Relaxed structures: ZrRuNiIn

Films of ZrRuNiIn with (110) faces were cut to different thicknesses. Each has the bulk's composition, and bare surfaces. The in-plane lattice was held at the bulk's, and all atoms relaxed.

ZrRuNiIn (F-43m), relaxed in PBEsol:
{"group": "F-43m", "cell": {"a": 6.342}, "sites": [["In", "4b", 0, 0, 0.5], ["Ni", "4c", 0.25, 0.25, 0.25], ["Ru", "4d", 0.25, 0.25, 0.75], ["Zr", "4a", 0, 0, 0]]}

The (110) surface of ZrRuNiIn (F-43m), 4.5 Å film, relaxed in r2SCAN:
8
Lattice="6.382 0 0 0 4.5127 0 0 0 15.2422" pbc="T T F"
In 6.361 2.256 6.26
Zr 3.236 2.256 6.526
Ru 1.439 0 6.72
Ni 4.919 0 6.73
Ni 1.728 2.256 8.513
Ru 4.63 2.256 8.522
Zr 0.045 0 8.716
In 3.17 0 8.982

The (110) surface of ZrRuNiIn (F-43m), 4.5 Å film, relaxed in PBEsol:
8
Lattice="6.3417 0 0 0 4.4842 0 0 0 15.2422" pbc="T T F"
In 6.324 2.242 6.259
Zr 3.207 2.242 6.521
Ru 1.433 0 6.738
Ni 4.89 0 6.731
Ni 1.719 2.242 8.512
Ru 4.603 2.242 8.505
Zr 0.036 0 8.721
In 3.154 0 8.983

The (110) surface of ZrRuNiIn (F-43m), 6.7 Å film, relaxed in r2SCAN:
12
Lattice="6.382 0 0 0 4.5127 0 0 0 17.4845" pbc="T T F"
In 6.342 2.256 6.275
Zr 3.155 2.256 6.539
Ru 1.531 0 6.6
Ni 4.864 0 6.71
Zr 0.066 0 8.742
In 3.195 0 8.742
Ni 1.639 2.256 8.742
Ru 4.797 2.256 8.742
Ni 4.864 0 10.774
Ru 1.531 0 10.884
Zr 3.155 2.256 10.946
In 6.342 2.256 11.209

The (110) surface of ZrRuNiIn (F-43m), 6.7 Å film, relaxed in PBEsol:
12
Lattice="6.3417 0 0 0 4.4842 0 0 0 17.4845" pbc="T T F"
In 6.301 2.242 6.289
Ru 1.526 0 6.611
Zr 3.133 2.242 6.557
Ni 4.832 0 6.72
Zr 0.065 0 8.742
In 3.177 0 8.742
Ni 1.624 2.242 8.742
Ru 4.771 2.242 8.742
Ni 4.832 0 10.764
Ru 1.526 0 10.873
Zr 3.133 2.242 10.928
In 6.301 2.242 11.196

The (110) surface of ZrRuNiIn (F-43m), 9.0 Å film, relaxed in r2SCAN:
16
Lattice="6.382 0 0 0 4.5127 0 0 0 19.7267" pbc="T T F"
In 6.336 2.256 6.229
Zr 3.147 2.256 6.53
Ru 1.494 0 6.633
Ni 4.874 0 6.717
Ru 4.808 2.256 8.645
Ni 1.618 2.256 8.7
Zr 0.052 0 8.757
In 3.199 0 8.761
Ni 4.809 0 11.027
In 0.008 2.256 10.966
Zr 3.243 2.256 10.97
Ru 1.617 0 11.082
Ni 1.683 2.256 13.01
Ru 4.685 2.256 13.094
Zr 6.338 0 13.197
In 3.145 0 13.497

The (110) surface of ZrRuNiIn (F-43m), 9.0 Å film, relaxed in PBEsol:
16
Lattice="6.3417 0 0 0 4.4842 0 0 0 19.7267" pbc="T T F"
In 6.298 2.242 6.248
Zr 3.121 2.242 6.552
Ru 1.485 0 6.659
Ni 4.845 0 6.738
Ru 4.78 2.242 8.644
Ni 1.606 2.242 8.702
Zr 0.052 0 8.773
In 3.18 0 8.774
Ni 4.777 0 11.025
In 0.009 2.242 10.952
Zr 3.223 2.242 10.954
Ru 1.609 0 11.083
Ni 1.674 2.242 12.988
Ru 4.656 2.242 13.068
Zr 6.292 0 13.175
In 3.127 0 13.479
